Relaxed structures: SrTiF5

One point defect at a time was put into SrTiF5: Ti vacancy; Ti-on-Sr antisite; F interstitial. The perfect cell has 28 atoms. Its lattice was held, and the atoms relaxed.

SrTiF5 (C2/c), spin-polarized, relaxed in r2SCAN:
{"group": "C2/c", "cell": {"a": 6.8, "b": 7.229, "c": 7.583, "beta": 96.88}, "sites": [["F", "4e", 0, 0.1212, 0.75], ["F", "8f", 0.1117, 0.2133, 0.1168], ["F", "8f", 0.2179, 0.4324, 0.5178], ["Sr", "4e", 0, 0.4833, 0.75], ["Ti", "4a", 0, 0, 0]]}

SrTiF5 (C2/c), spin-polarized, relaxed in PBEsol:
{"group": "C2/c", "cell": {"a": 6.801, "b": 7.215, "c": 7.547, "beta": 96.77}, "sites": [["F", "4e", 0, 0.1174, 0.75], ["F", "8f", 0.109, 0.2153, 0.1156], ["F", "8f", 0.2183, 0.4343, 0.5175], ["Sr", "4e", 0, 0.4848, 0.75], ["Ti", "4a", 0, 0, 0]]}

SrTiF5 (C2/c), spin-polarized, relaxed in r2SCAN+rVV10:
{"group": "C2/c", "cell": {"a": 6.713, "b": 7.163, "c": 7.577, "beta": 97.3}, "sites": [["F", "4e", 0, 0.1212, 0.75], ["F", "8f", 0.1191, 0.2113, 0.1214], ["F", "8f", 0.2164, 0.4294, 0.5187], ["Sr", "4e", 0, 0.4822, 0.75], ["Ti", "4a", 0, 0, 0]]}

A neutral Ti vacancy in SrTiF5 (C2/c), 28-atom cell, spin-polarized, relaxed in r2SCAN:
{"group": "P-1", "cell": {"a": 6.8, "b": 7.229, "c": 8.715, "alpha": 114.5, "beta": 106.61, "gamma": 90.0}, "sites": [["F", "2i", 0.0152, 0.4907, 0.3314], ["F", "2i", 0.0411, 0.8584, 0.0634], ["F", "2i", 0.0562, 0.1663, 0.4059], ["F", "2i", 0.1475, 0.2046, 0.7377], ["F", "2i", 0.1995, 0.4903, 0.07], ["F", "2i", 0.2642, 0.9165, 0.5037], ["F", "2i", 0.3103, 0.9712, 0.8628], ["F", "2i", 0.3309, 0.1926, 0.2015], ["F", "2i", 0.489, 0.3385, 0.5845], ["F", "2i", 0.489, 0.675, 0.9681], ["Sr", "2i", 0.2701, 0.5967, 0.6023], ["Sr", "2i", 0.3922, 0.8373, 0.2369], ["Ti", "1b", 0, 0, 0.5], ["Ti", "2i", 0.235, 0.2224, 0.9966]]}

A neutral Ti vacancy in SrTiF5 (C2/c), 28-atom cell, spin-polarized, relaxed in PBEsol:
{"group": "P-1", "cell": {"a": 6.801, "b": 7.215, "c": 8.688, "alpha": 114.53, "beta": 106.8, "gamma": 90.0}, "sites": [["F", "2i", 0.0111, 0.4896, 0.332], ["F", "2i", 0.042, 0.8588, 0.0654], ["F", "2i", 0.057, 0.1672, 0.407], ["F", "2i", 0.1472, 0.2046, 0.7377], ["F", "2i", 0.2, 0.4874, 0.0711], ["F", "2i", 0.2653, 0.9166, 0.5037], ["F", "2i", 0.3069, 0.9668, 0.8611], ["F", "2i", 0.3325, 0.1894, 0.2013], ["F", "2i", 0.4906, 0.3429, 0.5863], ["F", "2i", 0.4908, 0.6784, 0.9723], ["Sr", "2i", 0.269, 0.5962, 0.599], ["Sr", "2i", 0.3909, 0.8314, 0.2367], ["Ti", "1b", 0, 0, 0.5], ["Ti", "2i", 0.2352, 0.2184, 0.9956]]}

A neutral Ti vacancy in SrTiF5 (C2/c), 28-atom cell, spin-polarized, relaxed in r2SCAN+rVV10:
{"group": "P-1", "cell": {"a": 6.713, "b": 7.163, "c": 8.662, "alpha": 114.42, "beta": 106.04, "gamma": 90.0}, "sites": [["F", "2i", 0.0138, 0.7515, 0.4159], ["F", "2i", 0.0144, 0.7071, 0.0363], ["F", "2i", 0.1703, 0.9916, 0.7956], ["F", "2i", 0.1868, 0.1102, 0.1358], ["F", "2i", 0.2334, 0.41, 0.4943], ["F", "2i", 0.3018, 0.4259, 0.9294], ["F", "2i", 0.353, 0.4687, 0.2617], ["F", "2i", 0.4416, 0.762, 0.5977], ["F", "2i", 0.4564, 0.7974, 0.9413], ["F", "2i", 0.4778, 0.161, 0.6677], ["Sr", "2i", 0.1041, 0.6054, 0.7616], ["Sr", "2i", 0.2295, 0.9917, 0.3932], ["Ti", "1h", 0.5, 0.5, 0.5], ["Ti", "2i", 0.2661, 0.2279, 0.0005]]}

A neutral Ti-on-Sr antisite in SrTiF5 (C2/c), 28-atom cell, spin-polarized, relaxed in r2SCAN:
28
Lattice="6.8002 0 -0.0582 0 -7.2291 0 -2.5562 3.6145 -7.5073" pbc="T T T"
Ti -2.493 -3.534 -7.461
F 2.366 -3.184 -7.394
F 1.63 1.451 -6.642
F -1.787 -2.095 -6.458
Sr 4.017 0.184 -5.788
F 0.658 -0.849 -5.685
F 4.007 -4.464 -5.648
Sr 0.649 -3.431 -5.546
F -0.347 1.519 -4.817
F 3.036 -2.163 -4.692
F 2.3 0.431 -3.94
Ti 0.359 0.081 -3.815
Ti 3.757 -3.623 -3.731
F 5.238 -0.515 -3.749
F -1.058 -3.255 -3.63
F 1.713 -4.029 -3.317
F 4.268 -5.281 -3.06
F 0.916 -1.588 -2.978
Ti 0.211 -3.222 -1.884
F 3.611 -2.675 -1.913
Sr 3.611 -0.101 -1.913
F 0.211 0.802 -1.884
F 2.954 -5.281 -0.766
F 6.306 -1.588 -0.848
F 5.509 -4.029 -0.509
Ti 3.466 -3.623 -0.096
F 1.48 -3.255 -0.138
F 1.984 -0.515 -0.077

A neutral Ti-on-Sr antisite in SrTiF5 (C2/c), 28-atom cell, spin-polarized, relaxed in PBEsol:
28
Lattice="6.8004 0 -0.0498 0 -7.2146 0 -2.5653 3.6073 -7.4756" pbc="T T T"
Ti -2.491 -3.523 -7.425
F 2.372 -3.223 -7.361
F 1.703 1.404 -6.588
F -1.85 -2.032 -6.439
Sr 3.988 0.207 -5.787
F 0.609 -0.822 -5.661
F 4.043 -4.43 -5.614
Sr 0.664 -3.401 -5.489
F -0.298 1.575 -4.786
F 2.949 -2.204 -4.688
F 2.281 0.384 -3.915
F 5.225 -0.49 -3.76
Ti 0.343 0.084 -3.801
Ti 3.74 -3.607 -3.695
F -1.073 -3.262 -3.532
F 1.666 -4.011 -3.205
F 4.224 -5.291 -3.062
F 0.868 -1.623 -2.968
Ti 0.209 -3.188 -1.875
F 3.609 -2.632 -1.9
Sr 3.609 -0.08 -1.9
F 0.209 0.732 -1.875
F 6.35 -1.623 -0.832
F 2.994 -5.291 -0.738
F 5.551 -4.011 -0.595
F 1.491 -3.262 -0.219
Ti 3.478 -3.607 -0.105
F 1.993 -0.49 -0.04

A neutral Ti-on-Sr antisite in SrTiF5 (C2/c), 28-atom cell, spin-polarized, relaxed in r2SCAN+rVV10:
28
Lattice="6.7126 0 -0.087 0 -7.1627 0 -2.4912 3.5813 -7.4837" pbc="T T T"
Ti -2.436 -3.491 -7.445
F 2.352 -3.115 -7.383
F 1.648 1.445 -6.634
F -1.69 -2.094 -6.403
Sr 4.002 0.175 -5.785
F 3.966 -4.426 -5.663
F 0.688 -0.845 -5.671
Sr 0.652 -3.407 -5.55
F -0.368 1.487 -4.844
F 3.005 -2.136 -4.7
F 2.302 0.466 -3.951
Ti 0.377 0.09 -3.802
Ti 3.722 -3.603 -3.743
F 5.192 -0.54 -3.747
F -1.013 -3.212 -3.639
F 1.692 -4.01 -3.317
F 4.275 -5.237 -3.046
F 0.981 -1.549 -2.928
Ti 0.216 -3.19 -1.882
F 3.573 -2.668 -1.925
Sr 3.573 -0.126 -1.925
F 0.216 0.836 -1.882
F 6.164 -1.549 -0.923
F 2.871 -5.237 -0.804
F 5.453 -4.01 -0.533
Ti 3.423 -3.603 -0.107
F 1.445 -3.212 -0.125
F 1.953 -0.54 -0.103

A neutral F interstitial in SrTiF5 (C2/c), 28-atom cell, spin-polarized, relaxed in r2SCAN:
29
Lattice="6.8002 0 -0.0582 0 -7.2291 0 -2.5562 3.6145 -7.5073" pbc="T T T"
Ti 0.639 0.111 -7.497
F -0.428 3.416 -7.406
Ti -2.384 3.545 -7.438
F -2.224 -1.799 -7.172
F -0.931 0.544 -6.571
F 1.582 1.519 -6.543
Sr 3.647 0.14 -5.835
F 3.891 -4.511 -5.65
F 0.884 -0.894 -5.725
Sr 1.13 -3.474 -5.54
F -1.094 -3.072 -4.751
F 3.195 -2.096 -4.834
F 0.202 1.815 -4.146
F 5.207 -0.2 -3.971
Ti 4.138 -3.504 -3.878
Ti 0.362 -0.071 -3.878
F 2.316 0.332 -3.808
F 2.369 -4.085 -3.494
F 0.708 -1.846 -3.319
F 4.77 -4.995 -2.878
F 4.805 -2.399 -2.506
Sr 0.266 -3.952 -1.905
Sr 3.669 -0.115 -1.934
F 0.266 0.44 -1.905
F 2.532 -2.397 -1.364
F 2.565 -4.993 -0.99
F 6.624 -1.843 -0.552
F 4.965 -4.084 -0.374
F 5.018 -6.895 -0.058

A neutral F interstitial in SrTiF5 (C2/c), 28-atom cell, spin-polarized, relaxed in PBEsol:
29
Lattice="6.8004 0 -0.0498 0 -7.2146 0 -2.5653 3.6073 -7.4756" pbc="T T T"
Ti 0.613 0.117 -7.43
F -0.46 3.43 -7.373
Ti -2.385 3.53 -7.429
F -2.27 -1.758 -7.188
F -0.935 0.557 -6.485
F 1.568 1.526 -6.493
Sr 3.63 0.143 -5.824
F 0.87 -0.885 -5.68
F 3.894 -4.49 -5.637
Sr 1.135 -3.465 -5.495
F -1.099 -3.052 -4.78
F 3.197 -2.081 -4.823
F 0.233 1.85 -4.079
Ti 4.151 -3.49 -3.887
F 5.223 -0.178 -3.944
Ti 0.349 -0.077 -3.84
F 2.294 0.296 -3.767
F 2.393 -4.068 -3.478
F 0.704 -1.897 -3.336
F 4.775 -4.962 -2.873
F 4.793 -2.368 -2.515
Sr 0.264 -3.912 -1.897
Sr 3.664 -0.15 -1.922
F 0.265 0.334 -1.896
F 2.535 -2.368 -1.325
F 2.553 -4.962 -0.969
F 6.626 -1.899 -0.505
F 4.936 -4.069 -0.364
F 5.035 -6.92 -0.077

A neutral F interstitial in SrTiF5 (C2/c), 28-atom cell, spin-polarized, relaxed in r2SCAN+rVV10:
29
Lattice="6.7126 0 -0.087 0 -7.1627 0 -2.4912 3.5813 -7.4837" pbc="T T T"
Ti 0.659 0.097 -7.495
F -0.377 3.361 -7.396
Ti -2.321 3.518 -7.411
F -2.132 -1.77 -7.122
F 1.603 1.514 -6.561
F -0.886 0.571 -6.546
Sr 3.622 0.139 -5.843
F 3.86 -4.469 -5.659
F 0.906 -0.888 -5.719
Sr 1.142 -3.443 -5.534
F 3.161 -2.067 -4.816
F -1.062 -3.01 -4.742
F 0.183 1.811 -4.168
F 5.141 -0.22 -3.981
Ti 4.106 -3.484 -3.882
Ti 0.372 -0.064 -3.879
F 2.31 0.37 -3.82
F 2.342 -4.065 -3.49
F 0.733 -1.823 -3.306
F 4.724 -4.978 -2.884
F 4.775 -2.391 -2.5
Sr 0.271 -3.92 -1.903
Sr 3.628 -0.137 -1.947
F 0.271 0.456 -1.903
F 2.479 -2.392 -1.392
F 2.531 -4.978 -1.01
F 6.523 -1.824 -0.587
F 4.913 -4.065 -0.404
F 4.945 -6.794 -0.073
